Relaxed structures: Ga5P2As2Sb

Biaxial strain was applied to Ga5P2As2Sb in the (001) plane. Positive strain is tensile. Indices refer to the conventional cell of the ordered crystal (Cm). The atoms and the rest of the lattice relaxed, so that the only stress is the imposed one.

Ga5P2As2Sb (Cm), -1.5% biaxial strain in the (001) plane, relaxed in PBEsol (VASP):
{"group": "Cm", "cell": {"a": 13.071, "b": 3.942, "c": 9.805, "beta": 118.57}, "sites": [["As", "2a", 0.1031, 0.5, 0.6615], ["As", "2a", 0.3973, 0, 0.8374], ["Ga", "2a", 0.0012, 0, 0.9839], ["Ga", "2a", 0.1147, 0.5, 0.4213], ["Ga", "2a", 0.2026, 0, 0.8135], ["Ga", "2a", 0.2852, 0.5, 0.1973], ["Ga", "2a", 0.396, 0, 0.5867], ["P", "2a", 0.1985, 0, 0.0517], ["P", "2a", 0.3019, 0.5, 0.4481], ["Sb", "2a", 0.4995, 0.5, 0.2487]]}

Ga5P2As2Sb (Cm), -3% biaxial strain in the (001) plane, relaxed in PBEsol (VASP):
{"group": "Cm", "cell": {"a": 12.872, "b": 3.882, "c": 9.826, "beta": 117.59}, "sites": [["As", "2a", 0.1033, 0.5, 0.6617], ["As", "2a", 0.3976, 0, 0.8365], ["Ga", "2a", 0.0008, 0, 0.984], ["Ga", "2a", 0.1143, 0.5, 0.4223], ["Ga", "2a", 0.2024, 0, 0.8143], ["Ga", "2a", 0.2849, 0.5, 0.1976], ["Ga", "2a", 0.3956, 0, 0.5865], ["P", "2a", 0.1989, 0, 0.0516], ["P", "2a", 0.3022, 0.5, 0.4472], ["Sb", "2a", 0.5, 0.5, 0.2483]]}

Ga5P2As2Sb (Cm), -4.5% biaxial strain in the (001) plane, relaxed in PBEsol (VASP):
{"group": "Cm", "cell": {"a": 12.673, "b": 3.822, "c": 9.857, "beta": 116.65}, "sites": [["As", "2a", 0.102, 0.5, 0.1646], ["As", "2a", 0.3964, 0, 0.338], ["Ga", "2a", 0.1049, 0.5, 0.4138], ["Ga", "2a", 0.2155, 0, 0.8021], ["Ga", "2a", 0.2977, 0.5, 0.1847], ["Ga", "2a", 0.3862, 0, 0.5766], ["Ga", "2a", 0.4997, 0.5, 0.0158], ["P", "2a", 0.1975, 0, 0.5538], ["P", "2a", 0.3007, 0.5, 0.9485], ["Sb", "2a", 0.4994, 0.5, 0.7521]]}

Ga5P2As2Sb (Cm), -4.5% biaxial strain in the (001) plane, other dimensions held, relaxed in PBEsol (VASP):
{"group": "Cm", "cell": {"a": 12.673, "b": 3.822, "c": 9.685, "beta": 118.43}, "sites": [["As", "2a", 0.1029, 0.5, 0.1654], ["As", "2a", 0.3962, 0, 0.3374], ["Ga", "2a", 0.1044, 0.5, 0.4143], ["Ga", "2a", 0.2156, 0, 0.802], ["Ga", "2a", 0.2969, 0.5, 0.1839], ["Ga", "2a", 0.3854, 0, 0.5762], ["Ga", "2a", 0.4997, 0.5, 0.0167], ["P", "2a", 0.1977, 0, 0.5532], ["P", "2a", 0.3007, 0.5, 0.948], ["Sb", "2a", 0.0004, 0, 0.7529]]}
